Computed properties of Ta3WSi8 (C2)

This crystal was modelled from Ti3WSi8 (Amm2; itself made from TiSi2 by substitution) by replacing Ti by Ta.

How was it computed?
Our DFT code relaxed the cell in r2SCAN, with our DFT code's soft PAW datasets, plane waves to 500 eV, Gaussian smearing of 0.1 eV. A copy was also relaxed with PBEsol (our DFT code).

Computing times, on virtual CPUs of a shared Intel Xeon (Granite Rapids) server
Method | k-points | One run
r2SCAN (our DFT code) | 8×8×4 | 2.3 min on 2 CPUs
r2SCAN (VASP) | 8×8×4 | not given
PBEsol (our DFT code) | 8×8×4 | 2.6 min on 1 CPU
r2SCAN+D3(BJ)-ATM (our DFT code) | 8×8×4 | 4.7 min on 1 CPU
One run is the wall time to compute the 12-atom cell from scratch, at fixed geometry with those k-points, plus any analysis of its bands, orbitals and charges, which differs between methods.

The density of states is a broadened average over interpolated bands, and can be 20% or more from the value at the Fermi level itself.

Where are the atoms?
{"space_group": "C2 (No. 5)", "abc_angstrom": [3.408, 13.03, 7.903], "angles": [90, 93.41, 90], "sites": [["Si", "4c", 0.0131, 0.4398, 0.2487], ["Si", "2b", 0, 0.5613, 0.5], ["Si", "4c", 0.0175, 0.7598, 0.248], ["Si", "2b", 0, 0.2335, 0.5], ["Si", "2a", 0, 0.5527, 0], ["Si", "2a", 0, 0.2535, 0], ["Ta", "4c", 0.0317, 0.1028, 0.2273], ["Ta", "2b", 0, 0.8959, 0.5], ["W", "2a", 0, 0.8983, 0]]}

What does the calculation predict?
Formation energy (eV/atom): r2SCAN gives −0.117, PBEsol gives −0.256
Volume per atom (Å³): r2SCAN gives 14.59, PBEsol gives 14.44
Density of states within 0.4 eV of E_F (states/eV per atom): r2SCAN gives 0.42, PBEsol gives 0.47

It has no band gap in r2SCAN, and the states at the Fermi level are mainly Ta d and W d.

What is known of its stability?
The machine-learned potential PET-OMat-S relaxes the crystal into a higher symmetry, or very nearly so.